Relaxed structures: HfTa2Si2

One point defect at a time was put into HfTa2Si2: Si vacancy; Si-on-Hf antisite. The perfect cell has 40 atoms. Its lattice was held, and the atoms relaxed.

A neutral Si vacancy in HfTa2Si2 (P4/mbm), 40-atom cell, relaxed in r2SCAN:
{"group": "Imm2", "cell": {"a": 9.649, "b": 13.93, "c": 9.649}, "sites": [["Hf", "4c", 0.2423, 0, 0.7535], ["Hf", "4c", 0.2485, 0, 0.25], ["Hf", "8e", 0.2499, 0.2496, 0.7499], ["Si", "2a", 0, 0, 0.1065], ["Si", "2b", 0, 0.5, 0.1276], ["Si", "2b", 0, 0.5, 0.8753], ["Si", "4c", 0.1251, 0, 0.5006], ["Si", "4c", 0.1256, 0.5, 0.5004], ["Si", "4d", 0, 0.2456, 0.8755], ["Si", "4d", 0, 0.2506, 0.1252], ["Si", "8e", 0.1243, 0.2489, 0.5005], ["Ta", "4d", 0, 0.1239, 0.3277], ["Ta", "4d", 0, 0.1254, 0.6667], ["Ta", "4d", 0, 0.3747, 0.6722], ["Ta", "4d", 0, 0.3753, 0.3311], ["Ta", "8e", 0.1695, 0.3758, 0.9994], ["Ta", "8e", 0.1742, 0.1271, 0.003]]}

A neutral Si vacancy in HfTa2Si2 (P4/mbm), 40-atom cell, relaxed in PBEsol:
{"group": "Imm2", "cell": {"a": 9.621, "b": 13.841, "c": 9.621}, "sites": [["Hf", "4c", 0.2421, 0, 0.7537], ["Hf", "4c", 0.2485, 0, 0.25], ["Hf", "8e", 0.2499, 0.2497, 0.7499], ["Si", "2a", 0, 0, 0.1069], ["Si", "2b", 0, 0.5, 0.1283], ["Si", "2b", 0, 0.5, 0.8747], ["Si", "4c", 0.1256, 0, 0.5007], ["Si", "4c", 0.1261, 0.5, 0.5003], ["Si", "4d", 0, 0.246, 0.8749], ["Si", "4d", 0, 0.2505, 0.1257], ["Si", "8e", 0.1249, 0.2488, 0.5005], ["Ta", "4d", 0, 0.1237, 0.3276], ["Ta", "4d", 0, 0.1251, 0.6675], ["Ta", "4d", 0, 0.3748, 0.6719], ["Ta", "4d", 0, 0.3753, 0.3312], ["Ta", "8e", 0.1695, 0.3758, 0.9994], ["Ta", "8e", 0.1738, 0.1269, 0.0024]]}

A neutral Si vacancy in HfTa2Si2 (P4/mbm), 40-atom cell, relaxed in r2SCAN+SOC:
{"group": "Imm2", "cell": {"a": 9.644, "b": 13.927, "c": 9.644}, "sites": [["Hf", "4c", 0.2427, 0, 0.7533], ["Hf", "4c", 0.2486, 0, 0.25], ["Hf", "8e", 0.2499, 0.2496, 0.7499], ["Si", "2a", 0, 0, 0.1073], ["Si", "2b", 0, 0.5, 0.1277], ["Si", "2b", 0, 0.5, 0.8751], ["Si", "4c", 0.1253, 0, 0.5006], ["Si", "4c", 0.1258, 0.5, 0.5003], ["Si", "4d", 0, 0.2455, 0.8753], ["Si", "4d", 0, 0.2506, 0.1254], ["Si", "8e", 0.1245, 0.2489, 0.5004], ["Ta", "4d", 0, 0.1239, 0.3279], ["Ta", "4d", 0, 0.1253, 0.6665], ["Ta", "4d", 0, 0.3746, 0.672], ["Ta", "4d", 0, 0.3753, 0.3312], ["Ta", "8e", 0.1694, 0.3757, 0.9994], ["Ta", "8e", 0.174, 0.1271, 0.003]]}

A neutral Si-on-Hf antisite in HfTa2Si2 (P4/mbm), 40-atom cell, relaxed in r2SCAN:
{"group": "I4/m", "cell": {"a": 9.649, "c": 13.93}, "sites": [["Hf", "2b", 0, 0, 0.5], ["Hf", "4c", 0, 0.5, 0], ["Hf", "4d", 0, 0.5, 0.25], ["Hf", "4e", 0, 0, 0.2496], ["Si", "2a", 0, 0, 0], ["Si", "8h", 0.1238, 0.7527, 0], ["Si", "8h", 0.1257, 0.7501, 0.5], ["Si", "16i", 0.1246, 0.7495, 0.2507], ["Ta", "16i", 0.0796, 0.2478, 0.1236], ["Ta", "16i", 0.0797, 0.2502, 0.3754]]}

A neutral Si-on-Hf antisite in HfTa2Si2 (P4/mbm), 40-atom cell, relaxed in PBEsol:
{"group": "I4/m", "cell": {"a": 9.621, "c": 13.841}, "sites": [["Hf", "2b", 0, 0, 0.5], ["Hf", "4c", 0, 0.5, 0], ["Hf", "4d", 0, 0.5, 0.25], ["Hf", "4e", 0, 0, 0.2494], ["Si", "2a", 0, 0, 0], ["Si", "8h", 0.1234, 0.7523, 0], ["Si", "8h", 0.1249, 0.7502, 0.5], ["Si", "16i", 0.124, 0.7495, 0.2506], ["Ta", "16i", 0.0799, 0.2501, 0.3753], ["Ta", "16i", 0.08, 0.2481, 0.1237]]}

A neutral Si-on-Hf antisite in HfTa2Si2 (P4/mbm), 40-atom cell, relaxed in r2SCAN+SOC:
{"group": "I4/m", "cell": {"a": 9.644, "c": 13.927}, "sites": [["Hf", "2b", 0, 0, 0.5], ["Hf", "4c", 0, 0.5, 0], ["Hf", "4d", 0, 0.5, 0.25], ["Hf", "4e", 0, 0, 0.2496], ["Si", "2a", 0, 0, 0], ["Si", "8h", 0.1236, 0.7525, 0], ["Si", "8h", 0.1254, 0.75, 0.5], ["Si", "16i", 0.1243, 0.7495, 0.2507], ["Ta", "16i", 0.0798, 0.2478, 0.1236], ["Ta", "16i", 0.0799, 0.2502, 0.3753]]}
